Relaxed structures: ScTaO4

In ScTaO4, one Ta atom in 4 was replaced by Ni or Lu. All runs used one cell of 24 atoms, in which the atoms and the lattice relaxed.

ScTaO4 (P2/c), relaxed in HISS:
{"group": "P2/c", "cell": {"a": 4.789, "b": 5.659, "c": 5.1, "beta": 91.51}, "sites": [["O", "4g", 0.2356, 0.1167, 0.0954], ["O", "4g", 0.2839, 0.3934, 0.5648], ["Sc", "2e", 0, 0.1751, 0.75], ["Ta", "2f", 0.5, 0.3238, 0.25]]}

Ni substituting for Ta in ScTaO4 (P2/c), 1 in 4, spin-polarized, relaxed in r2SCAN:
24
Lattice="-4.6038 0 -5.0409 4.9395 0 -5.1213 4.7717 -5.5899 -0.0402" pbc="T T T"
Ta 2.637 -3.756 -8.991
Sc 0.294 -1.012 -8.892
O 3.918 -4.919 -8.2
O 3.712 -2.233 -7.926
O 1.56 -3.36 -7.377
O 1.345 -0.603 -7.138
Sc 4.909 -4.592 -6.421
Ta 2.596 -1.786 -6.372
O -1.043 -0.708 -5.576
O 3.847 -0.603 -5.605
O -1.176 -3.32 -5.457
O 3.632 -3.36 -5.366
O 1.48 -2.233 -4.817
O 6.326 -2.153 -4.848
O 6.004 -4.984 -4.674
O 1.274 -4.919 -4.543
Ta 2.554 -3.756 -3.752
Sc 0.126 -1.071 -3.811
O 3.791 -4.984 -3.029
O 3.469 -2.153 -2.854
O 1.427 -3.32 -2.164
O 1.295 -0.708 -2.045
Sc 4.886 -4.592 -1.281
Ni 2.428 -1.954 -1.29

Ni substituting for Ta in ScTaO4 (P2/c), 1 in 4, spin-polarized, relaxed in PBEsol:
24
Lattice="-4.5888 0 -5.017 4.9422 0 -5.1141 4.7655 -5.5556 -0.0486" pbc="T T T"
Ta 2.651 -3.741 -8.971
Sc 0.309 -1.018 -8.865
O 3.933 -4.902 -8.182
O 3.728 -2.231 -7.899
O 1.559 -3.329 -7.371
O 1.359 -0.585 -7.127
Sc 4.906 -4.568 -6.407
Ta 2.604 -1.772 -6.356
O -1.02 -0.692 -5.559
O 3.848 -0.585 -5.585
O -1.166 -3.296 -5.437
O 3.648 -3.329 -5.342
O 1.479 -2.231 -4.813
O 6.334 -2.131 -4.844
O 5.996 -4.967 -4.674
O 1.274 -4.902 -4.53
Sc 0.133 -1.074 -3.799
Ta 2.556 -3.741 -3.741
O 3.8 -4.967 -3.021
O 3.462 -2.131 -2.851
O 1.431 -3.296 -2.162
O 1.285 -0.692 -2.039
Sc 4.89 -4.568 -1.289
Ni 2.427 -1.916 -1.291

Ni substituting for Ta in ScTaO4 (P2/c), 1 in 4, spin-polarized, relaxed in r2SCAN+rVV10:
24
Lattice="-4.593 0 -5.0226 4.9379 0 -5.1118 4.7654 -5.5623 -0.0446" pbc="T T T"
Ta 2.642 -3.745 -8.971
Sc 0.302 -1.022 -8.868
O 3.918 -4.908 -8.181
O 3.721 -2.235 -7.898
O 1.556 -3.333 -7.37
O 1.352 -0.588 -7.124
Sc 4.905 -4.559 -6.41
Ta 2.598 -1.77 -6.356
O -1.043 -0.692 -5.556
O 3.845 -0.588 -5.589
O -1.165 -3.296 -5.438
O 3.641 -3.333 -5.343
O 1.475 -2.235 -4.814
O 6.322 -2.144 -4.847
O 6 -4.971 -4.672
O 1.279 -4.908 -4.532
Sc 0.129 -1.076 -3.8
Ta 2.554 -3.745 -3.741
O 3.79 -4.971 -3.018
O 3.468 -2.144 -2.843
O 1.424 -3.296 -2.163
O 1.301 -0.692 -2.045
Sc 4.885 -4.559 -1.28
Ni 2.426 -1.938 -1.289

Ni substituting for Ta in ScTaO4 (P2/c), 1 in 4, spin-polarized, relaxed in HISS:
24
Lattice="-4.5556 0 -5.0269 4.8942 0 -5.113 4.7249 -5.5954 -0.043" pbc="T T T"
Ta 2.62 -3.743 -8.97
Sc 0.296 -0.996 -8.872
O 3.888 -4.91 -8.2
O 3.677 -2.214 -7.931
O 1.566 -3.37 -7.348
O 1.334 -0.618 -7.118
Sc 4.863 -4.607 -6.422
Ta 2.574 -1.801 -6.359
O -1.058 -0.718 -5.621
O 3.814 -0.618 -5.6
O -1.157 -3.33 -5.457
O 3.583 -3.37 -5.37
O 6.272 -2.171 -4.856
O 1.471 -2.214 -4.787
O 5.943 -4.971 -4.665
O 1.26 -4.91 -4.518
Sc 0.127 -1.018 -3.802
Ta 2.528 -3.743 -3.748
O 3.761 -4.971 -3.026
O 3.432 -2.171 -2.835
O 1.411 -3.33 -2.148
O 1.312 -0.718 -1.983
Sc 4.841 -4.607 -1.269
Ni 2.405 -2.027 -1.289

Lu substituting for Ta in ScTaO4 (P2/c), 1 in 4, spin-polarized, relaxed in r2SCAN:
24
Lattice="-4.7548 0 -5.2828 4.8687 0 -5.1531 4.8117 -5.7688 0.0649" pbc="T T T"
Ta 2.467 -3.883 -9.084
Sc 0.1 -0.982 -9.131
O 3.729 -5.091 -8.221
O 3.535 -2.238 -8.117
O 1.456 -3.511 -7.386
O 1.147 -0.719 -7.245
Sc 4.902 -4.712 -6.493
Ta 2.477 -1.904 -6.49
O 3.807 -0.719 -5.735
O -0.924 -0.572 -5.692
O 3.498 -3.511 -5.594
O -1.257 -3.55 -5.479
O 1.419 -2.238 -4.863
O 1.226 -5.091 -4.759
O 6.035 -5.095 -4.614
O 6.182 -2.321 -4.604
Ta 2.487 -3.883 -3.896
Sc 0.043 -1.005 -3.913
O 3.674 -5.095 -3.083
O 3.527 -2.321 -3.093
O 1.342 -3.55 -2.348
O 1.009 -0.572 -2.135
Lu 2.42 -1.952 -1.272
Sc 4.807 -4.712 -1.204

Lu substituting for Ta in ScTaO4 (P2/c), 1 in 4, spin-polarized, relaxed in PBEsol:
24
Lattice="-4.7605 0 -5.2024 4.9457 0 -5.1386 4.8531 -5.6985 0.0319" pbc="T T T"
Ta 2.615 -3.862 -9.023
Sc 0.162 -0.97 -9.048
O 3.849 -5.061 -8.163
O 3.609 -2.226 -8.073
O 1.529 -3.469 -7.345
O 1.261 -0.683 -7.245
Sc 4.988 -4.698 -6.409
Ta 2.542 -1.843 -6.447
O 3.823 -0.683 -5.649
O -0.906 -0.542 -5.586
O 3.556 -3.469 -5.55
O -1.229 -3.504 -5.429
O 1.475 -2.226 -4.822
O 1.235 -5.061 -4.732
O 6.128 -5.026 -4.636
O 6.26 -2.303 -4.623
Ta 2.47 -3.862 -3.871
Sc 0.069 -0.994 -3.878
O 3.717 -5.026 -3.056
O 3.585 -2.303 -3.068
O 1.368 -3.504 -2.327
O 1.045 -0.542 -2.169
Sc 4.857 -4.698 -1.283
Lu 2.45 -1.825 -1.277

Lu substituting for Ta in ScTaO4 (P2/c), 1 in 4, spin-polarized, relaxed in r2SCAN+rVV10:
24
Lattice="-4.7445 0 -5.2607 4.8661 0 -5.1386 4.8053 -5.7416 0.0611" pbc="T T T"
Ta 2.471 -3.87 -9.053
Sc 0.106 -0.98 -9.099
O 3.726 -5.079 -8.19
O 3.539 -2.236 -8.088
O 1.457 -3.49 -7.365
O 1.153 -0.706 -7.227
Sc 4.904 -4.682 -6.469
Ta 2.479 -1.884 -6.469
O 3.804 -0.706 -5.711
O -0.931 -0.554 -5.659
O 3.501 -3.49 -5.573
O -1.242 -3.52 -5.451
O 1.418 -2.236 -4.85
O 1.231 -5.079 -4.748
O 6.034 -5.086 -4.612
O 6.169 -2.321 -4.602
Ta 2.487 -3.87 -3.885
Sc 0.046 -1.014 -3.9
O 3.667 -5.086 -3.066
O 3.533 -2.321 -3.075
O 1.333 -3.52 -2.348
O 1.022 -0.554 -2.14
Lu 2.418 -1.931 -1.269
Sc 4.798 -4.682 -1.209

Lu substituting for Ta in ScTaO4 (P2/c), 1 in 4, spin-polarized, relaxed in HISS:
24
Lattice="-4.7204 0 -5.28 4.8528 0 -5.1676 4.7866 -5.7485 0.0562" pbc="T T T"
Ta 2.447 -3.859 -9.07
Sc 0.116 -0.975 -9.142
O 3.712 -5.079 -8.232
O 3.533 -2.226 -8.123
O 1.465 -3.503 -7.388
O 1.146 -0.717 -7.247
Sc 4.905 -4.676 -6.545
Ta 2.476 -1.867 -6.502
O 3.807 -0.717 -5.757
O -0.941 -0.546 -5.691
O 3.487 -3.503 -5.615
O -1.237 -3.537 -5.449
O 1.419 -2.226 -4.88
O 1.24 -5.079 -4.771
O 6.006 -5.084 -4.614
O 6.153 -2.33 -4.619
Ta 2.505 -3.859 -3.933
Sc 0.05 -1.002 -3.918
O 3.667 -5.084 -3.109
O 3.519 -2.33 -3.104
O 1.336 -3.537 -2.387
O 1.04 -0.546 -2.145
Lu 2.41 -2.024 -1.278
Sc 4.768 -4.676 -1.178

Lu substituting for Ta in ScTaO4 (P2/c), 1 in 4, spin-polarized, relaxed in HSE06:
24
Lattice="-4.7464 0 -5.3025 4.845 0 -5.1586 4.7957 -5.7847 0.072" pbc="T T T"
Sc 0.086 -0.984 -9.153
Ta 2.428 -3.885 -9.085
O 3.696 -5.1 -8.235
O 3.51 -2.234 -8.133
O 1.442 -3.521 -7.387
O 1.108 -0.731 -7.241
Sc 4.878 -4.712 -6.534
Ta 2.459 -1.899 -6.502
O 3.811 -0.731 -5.764
O -0.92 -0.572 -5.722
O 3.477 -3.521 -5.617
O -1.263 -3.567 -5.48
O 1.408 -2.234 -4.872
O 1.223 -5.1 -4.77
O 6.004 -5.106 -4.599
O 6.156 -2.331 -4.591
Ta 2.491 -3.885 -3.919
Sc 0.037 -0.998 -3.923
O 3.661 -5.106 -3.103
O 3.509 -2.331 -3.111
O 1.337 -3.567 -2.365
O 0.994 -0.572 -2.124
Lu 2.41 -2.015 -1.272
Sc 4.787 -4.712 -1.168
